Relaxed structures: HfC

Films of HfC with (001) faces were cut to different thicknesses. Each has the bulk's composition, and bare surfaces. The in-plane lattice was held at the bulk's, and all atoms relaxed.

The (001) surface of HfC (Fm-3m), 16.1 Å film, relaxed in PBEsol (GPAW):
14
Lattice="3.2644 0 0 0 3.2644 0 0 0 26.8324" pbc="T T F"
C 0 0 6.475
Hf 1.632 1.632 6.568
Hf 0 0 8.821
C 1.632 1.632 8.779
C 0 0 11.097
Hf 1.632 1.632 11.112
Hf 0 0 13.416
C 1.632 1.632 13.416
C 0 0 15.736
Hf 1.632 1.632 15.72
Hf 0 0 18.012
C 1.632 1.632 18.054
Hf 1.632 1.632 20.265
C 0 0 20.357

The (001) surface of HfC (Fm-3m), 20.7 Å film, relaxed in PBEsol (GPAW):
18
Lattice="3.2644 0 0 0 3.2644 0 0 0 31.4432" pbc="T T F"
C 0 0 6.474
Hf 1.632 1.632 6.564
Hf 0 0 8.817
C 1.632 1.632 8.774
C 0 0 11.09
Hf 1.632 1.632 11.11
Hf 0 0 13.416
C 1.632 1.632 13.409
C 0 0 15.722
Hf 1.632 1.632 15.722
Hf 0 0 18.027
C 1.632 1.632 18.034
Hf 1.632 1.632 20.333
C 0 0 20.353
Hf 0 0 22.626
C 1.632 1.632 22.669
Hf 1.632 1.632 24.879
C 0 0 24.969
